Sn2As2Te5 (Cm)

This crystal was derived from Sn2Sb2Se5 (Cm; itself made from Ge2Sb2Te5 by substitution) by replacing Se by Te, then replacing Sb by As.

Method
The geometry is from r2SCAN (our DFT code, 500 eV cutoff) under symmetry constraints. Values from PBEsol (our DFT code) and the machine-learned potential PET-OMat-S follow a separate relaxation.

Computing times, on virtual CPUs of a shared AMD EPYC server
Method | k-points | One run
r2SCAN (our DFT code) | 7×7×5 | 4.3 min on 2 CPUs
PBEsol (our DFT code) | 7×7×5 | 3.6 min on 1 CPU
OFR2 (VASP) | 7×7×5 | not given
HSE06 (our DFT code) | 7×7×5 | 1.8 min on 12 CPUs
PET-OMat-S | n/a | under 1 s on 1 CPU
One run is the wall time to compute the 9-atom cell from scratch, at fixed geometry with those k-points, plus any analysis of its bands, orbitals and charges, which differs between methods.

A machine-learned potential finds that this structure, once disturbed, distorts and gains at least 7 meV per atom. The density of states is a broadened average over interpolated bands, and can be 20% or more from the value at the Fermi level itself.

Structure
The crystal is monoclinic, Cm (No. 8), with a = 13.625 Å, b = 6.037 Å, c = 9.713 Å, β = 134.4°. Its sites are Te 2a (0.8048, 0, 0.414), 2a (0.4153, 0, 0.222), 2a (0.0102, 0, 0.023), 2a (0.5908, 0, 0.776), 2a (0.2032, 0, 0.583); Sn 2a (0.4829, 0, 0.983), 2a (0.0930, 0, 0.820); As 2a (0.6806, 0, 0.544), 2a (0.3192, 0, 0.436).

Stability
At 0 K, r2SCAN finds it unstable, with imaginary vibration at the zone centre (down to 79i cm⁻¹).

Properties
Property | Method and value
Formation energy (eV/atom) | r2SCAN gives −0.063, PBEsol gives −0.080, PET-OMat-S gives −0.094
Volume per atom (Å³) | r2SCAN gives 31.73, PBEsol gives 29.72, PET-OMat-S gives 32.17
Density of states at E_F (states/eV per atom) | r2SCAN gives 0.18, PBEsol gives 0.21
Highest phonon at Γ (cm⁻¹) | r2SCAN gives 168, PBEsol gives 152, PET-OMat-S gives 172

It has no band gap in r2SCAN. It has none in HSE06 either. With 9×9×7 k-points in place of 7×7×5, r2SCAN gives a density of states at E_F of 0.27 states/eV per atom.